Relaxed structures: Mg3Bi2

The outermost plane of Bi on both faces of a (0001) film of Mg3Bi2 was replaced by As or Sb. The film has 25 atoms in its cell. They relaxed, at the in-plane lattice that an earlier step gave it.

A (0001) film of Mg3Bi2, about 14 Å thick, relaxed in PBEsol (VASP):
25
Lattice="7.5139 0 0 -3.7569 6.5072 0 0 0 25.3844" pbc="T T F"
Bi 3.757 2.169 5.602
Mg 2.939 0.294 7.507
Mg 5.79 2.398 7.507
Mg 2.542 3.815 7.507
Bi 0 0 7.701
Bi 0 4.338 8.958
Mg 0.779 1.729 10.008
Mg -2.649 4.968 10.008
Mg 1.87 6.317 10.008
Bi 3.757 2.169 10.289
Bi 0 0 12.455
Mg 2.826 0.557 12.692
Mg 5.618 2.169 12.692
Mg 2.826 3.781 12.692
Bi 0 4.338 12.929
Bi 3.757 2.169 15.096
Mg 0.779 2.609 15.376
Mg -1.887 4.528 15.376
Mg 1.108 5.877 15.376
Bi 0 0 16.426
Bi 0 4.338 17.683
Mg 2.542 0.523 17.877
Mg 5.79 1.94 17.877
Mg 2.939 4.044 17.877
Bi 3.757 2.169 19.782

A (0001) film of Mg3Bi2, about 14 Å thick, relaxed in r2SCAN (VASP):
25
Lattice="7.5139 0 0 -3.7569 6.5072 0 0 0 25.3844" pbc="T T F"
Bi 3.757 2.169 5.457
Mg 2.908 0.246 7.279
Mg 5.847 2.396 7.279
Mg 2.516 3.866 7.279
Bi 0 0 7.628
Bi 0 4.338 8.795
Mg 0.839 1.747 9.867
Mg -2.664 4.907 9.867
Mg 1.825 6.36 9.867
Bi 3.757 2.169 10.34
Bi 0 0 12.225
Mg 2.804 0.519 12.692
Mg 5.663 2.169 12.692
Mg 2.804 3.82 12.692
Bi 0 4.338 13.159
Bi 3.757 2.169 15.045
Mg 0.839 2.591 15.517
Mg -1.932 4.485 15.517
Mg 1.093 5.938 15.517
Bi 0 0 16.59
Bi 0 4.338 17.757
Mg 2.516 0.472 18.106
Mg 5.847 1.943 18.106
Mg 2.908 4.093 18.106
Bi 3.757 2.169 19.928

A (0001) film of Mg3Bi2, about 14 Å thick, with As for the outermost Bi, relaxed in PBEsol (VASP):
25
Lattice="7.5139 0 0 -3.7569 6.5072 0 0 0 27.1791" pbc="T T F"
As 3.757 2.169 6.839
Mg 2.923 0.358 8.375
Mg 5.742 2.353 8.375
Mg 2.605 3.797 8.375
Bi 0 0 8.635
Bi 0 4.338 9.732
Mg 0.765 1.768 10.918
Mg -2.608 4.961 10.918
Mg 1.843 6.285 10.918
Bi 3.757 2.169 11.195
Bi 0 0 13.355
Mg 2.831 0.564 13.59
Mg 5.61 2.169 13.59
Mg 2.831 3.774 13.59
Bi 0 4.338 13.824
Bi 3.757 2.169 15.984
Mg 0.765 2.57 16.262
Mg -1.913 4.56 16.262
Mg 1.149 5.884 16.262
Bi 0 0 17.447
Bi 0 4.338 18.544
Mg 2.605 0.541 18.804
Mg 5.742 1.985 18.804
Mg 2.923 3.98 18.804
As 3.757 2.169 20.34

A (0001) film of Mg3Bi2, about 14 Å thick, with As for the outermost Bi, relaxed in r2SCAN (VASP):
25
Lattice="7.5139 0 0 -3.7569 6.5072 0 0 0 27.1791" pbc="T T F"
As 3.757 2.169 6.728
Mg 2.902 0.318 8.17
Mg 5.788 2.354 8.17
Mg 2.581 3.835 8.17
Bi 0 0 8.525
Bi 0 4.338 9.587
Mg 0.831 1.772 10.755
Mg -2.637 4.902 10.755
Mg 1.807 6.34 10.755
Bi 3.757 2.169 11.245
Bi 0 0 13.105
Mg 2.806 0.521 13.59
Mg 5.66 2.169 13.59
Mg 2.806 3.817 13.59
Bi 0 4.338 14.074
Bi 3.757 2.169 15.935
Mg 0.831 2.566 16.424
Mg -1.95 4.505 16.424
Mg 1.119 5.943 16.424
Bi 0 0 17.592
Bi 0 4.338 18.654
Mg 2.581 0.503 19.009
Mg 5.788 1.984 19.009
Mg 2.902 4.021 19.009
As 3.757 2.169 20.451

A (0001) film of Mg3Bi2, about 14 Å thick, with Sb for the outermost Bi, relaxed in PBEsol (VASP):
25
Lattice="7.5139 0 0 -3.7569 6.5072 0 0 0 27.1791" pbc="T T F"
Sb 3.757 2.169 6.591
Mg 2.932 0.297 8.391
Mg 5.791 2.391 8.391
Mg 2.548 3.819 8.391
Bi 0 0 8.607
Bi 0 4.338 9.835
Mg 0.779 1.735 10.908
Mg -2.644 4.965 10.908
Mg 1.865 6.315 10.908
Bi 3.757 2.169 11.184
Bi 0 0 13.353
Mg 2.828 0.561 13.59
Mg 5.614 2.169 13.59
Mg 2.828 3.778 13.59
Bi 0 4.338 13.826
Bi 3.757 2.169 15.995
Mg 0.779 2.603 16.271
Mg -1.892 4.531 16.271
Mg 1.113 5.88 16.271
Bi 0 0 17.345
Bi 0 4.338 18.572
Mg 2.548 0.519 18.789
Mg 5.791 1.947 18.789
Mg 2.932 4.041 18.789
Sb 3.757 2.169 20.588

A (0001) film of Mg3Bi2, about 14 Å thick, with Sb for the outermost Bi, relaxed in r2SCAN (VASP):
25
Lattice="7.5139 0 0 -3.7569 6.5072 0 0 0 27.1791" pbc="T T F"
Sb 3.757 2.169 6.446
Mg 2.899 0.247 8.155
Mg 5.85 2.387 8.155
Mg 2.521 3.873 8.155
Bi 0 0 8.526
Bi 0 4.338 9.662
Mg 0.841 1.753 10.76
Mg -2.659 4.903 10.76
Mg 1.819 6.359 10.76
Bi 3.757 2.169 11.236
Bi 0 0 13.117
Mg 2.805 0.521 13.59
Mg 5.66 2.169 13.59
Mg 2.805 3.817 13.59
Bi 0 4.338 14.062
Bi 3.757 2.169 15.943
Mg 0.841 2.585 16.419
Mg -1.938 4.487 16.419
Mg 1.098 5.943 16.419
Bi 0 0 17.517
Bi 0 4.338 18.653
Mg 2.521 0.465 19.024
Mg 5.85 1.951 19.024
Mg 2.899 4.091 19.024
Sb 3.757 2.169 20.733
